Relaxed structures: HfZr3CN2

In HfZr3CN2, a fraction x of the C atoms was replaced by Si. Every composition used one cell of 14 atoms with 2 of these sites, and the atoms and the lattice relaxed.

HfZr3CN2 (C2), relaxed in r2SCAN (VASP):
{"group": "C2", "cell": {"a": 6.481, "b": 9.341, "c": 4.584, "beta": 134.94}, "sites": [["C", "2b", 0, 0.7509, 0.5], ["Hf", "2a", 0, 0.7645, 0], ["N", "2a", 0, 0.9967, 0], ["N", "2b", 0, 0.2511, 0.5], ["Zr", "2a", 0, 0.2359, 0], ["Zr", "2b", 0, 0.0005, 0.5], ["Zr", "2b", 0, 0.5005, 0.5]]}

HfZr3CN2 (C2), relaxed in PBEsol (VASP):
{"group": "C2", "cell": {"a": 6.438, "b": 9.266, "c": 4.554, "beta": 134.97}, "sites": [["C", "2b", 0, 0.7508, 0.5], ["Hf", "2a", 0, 0.7646, 0], ["N", "2a", 0, 0.9972, 0], ["N", "2b", 0, 0.2509, 0.5], ["Zr", "2a", 0, 0.2356, 0], ["Zr", "2b", 0, 0.0009, 0.5], ["Zr", "2b", 0, 0.5, 0.5]]}

Hf2Zr6SiCN4 (C2), relaxed in PBEsol (VASP):
{"group": "C2", "cell": {"a": 6.585, "b": 9.436, "c": 6.664, "beta": 90.08}, "sites": [["C", "2a", 0, 0.502, 0], ["Hf", "4c", 0.2387, 0.5206, 0.7683], ["N", "2a", 0, 0.0013, 0], ["N", "2b", 0, 0.5003, 0.5], ["N", "4c", 0.2497, 0.7471, 0.7554], ["Si", "2b", 0, 0.0001, 0.5], ["Zr", "2a", 0, 0.2471, 0], ["Zr", "2a", 0, 0.7545, 0], ["Zr", "2b", 0, 0.2678, 0.5], ["Zr", "2b", 0, 0.7323, 0.5], ["Zr", "4c", 0.2378, 0.4796, 0.2341]]}

HfZr3SiN2 (C2), relaxed in r2SCAN (VASP):
{"group": "C2", "cell": {"a": 6.891, "b": 9.622, "c": 4.865, "beta": 134.87}, "sites": [["Hf", "2a", 0, 0.7772, 0], ["N", "2a", 0, 0.9969, 0], ["N", "2b", 0, 0.7507, 0.5], ["Si", "2b", 0, 0.2507, 0.5], ["Zr", "2a", 0, 0.2237, 0], ["Zr", "2b", 0, 0.518, 0.5], ["Zr", "2b", 0, 0.9828, 0.5]]}

HfZr3SiN2 (C2), relaxed in PBEsol (VASP):
{"group": "C2", "cell": {"a": 6.834, "b": 9.57, "c": 4.824, "beta": 134.88}, "sites": [["Hf", "2a", 0, 0.7769, 0], ["N", "2a", 0, 0.9974, 0], ["N", "2b", 0, 0.7506, 0.5], ["Si", "2b", 0, 0.2507, 0.5], ["Zr", "2a", 0, 0.2236, 0], ["Zr", "2b", 0, 0.5189, 0.5], ["Zr", "2b", 0, 0.9819, 0.5]]}
